Relaxed structures: WMoGeSi3

One point defect at a time was put into WMoGeSi3: Ge-on-Mo antisite; Mo-on-W antisite. The perfect cell has 24 atoms. Its lattice was held, and the atoms relaxed.

A neutral Ge-on-Mo antisite in WMoGeSi3 (P4mm), 24-atom cell, relaxed in r2SCAN (VASP):
{"group": "I4mm", "cell": {"a": 6.471, "c": 15.829}, "sites": [["Ge", "2a", 0, 0, 0.489], ["Ge", "8c", 0.2475, 0.2475, 0.0834], ["Mo", "2a", 0, 0, 0.9968], ["Mo", "4b", 0, 0.5, 0.4974], ["Si", "2a", 0, 0, 0.17], ["Si", "2a", 0, 0, 0.3288], ["Si", "2a", 0, 0, 0.6742], ["Si", "2a", 0, 0, 0.8325], ["Si", "4b", 0, 0.5, 0.1719], ["Si", "4b", 0, 0.5, 0.3345], ["Si", "8c", 0.2399, 0.2399, 0.9147], ["W", "8c", 0.2494, 0.2494, 0.2523]]}

A neutral Ge-on-Mo antisite in WMoGeSi3 (P4mm), 24-atom cell, relaxed in PBEsol (GPAW):
{"group": "I4mm", "cell": {"a": 6.449, "c": 15.849}, "sites": [["Ge", "2a", 0, 0, 0.4914], ["Ge", "8c", 0.2468, 0.2468, 0.0834], ["Mo", "2a", 0, 0, 0.9969], ["Mo", "4b", 0, 0.5, 0.4974], ["Si", "2a", 0, 0, 0.1702], ["Si", "2a", 0, 0, 0.3296], ["Si", "2a", 0, 0, 0.6735], ["Si", "2a", 0, 0, 0.8324], ["Si", "4b", 0, 0.5, 0.1713], ["Si", "4b", 0, 0.5, 0.3344], ["Si", "8c", 0.2409, 0.2409, 0.9145], ["W", "8c", 0.2494, 0.2494, 0.2521]]}

A neutral Mo-on-W antisite in WMoGeSi3 (P4mm), 24-atom cell, relaxed in r2SCAN (VASP):
{"group": "I4mm", "cell": {"a": 6.471, "c": 15.829}, "sites": [["Ge", "2a", 0, 0, 0.3316], ["Ge", "2a", 0, 0, 0.8317], ["Ge", "4b", 0, 0.5, 0.3314], ["Mo", "2a", 0, 0, 0.0012], ["Mo", "8c", 0.25, 0.25, 0.7469], ["Si", "2a", 0, 0, 0.166], ["Si", "2a", 0, 0, 0.666], ["Si", "4b", 0, 0.5, 0.166], ["Si", "8c", 0.2499, 0.2499, 0.9212], ["Si", "8c", 0.25, 0.25, 0.0832], ["W", "2a", 0, 0, 0.5013], ["W", "4b", 0, 0.5, 0.0012]]}

A neutral Mo-on-W antisite in WMoGeSi3 (P4mm), 24-atom cell, relaxed in PBEsol (GPAW):
{"group": "I4mm", "cell": {"a": 6.449, "c": 15.849}, "sites": [["Ge", "2a", 0, 0, 0.3318], ["Ge", "2a", 0, 0, 0.8316], ["Ge", "4b", 0, 0.5, 0.3315], ["Mo", "2a", 0, 0, 0.5012], ["Mo", "8c", 0.25, 0.25, 0.2471], ["Si", "2a", 0, 0, 0.166], ["Si", "2a", 0, 0, 0.6659], ["Si", "4b", 0, 0.5, 0.166], ["Si", "8c", 0.2498, 0.2498, 0.4208], ["Si", "8c", 0.2498, 0.2498, 0.5834], ["W", "2a", 0, 0, 0.0012], ["W", "4b", 0, 0.5, 0.0012]]}
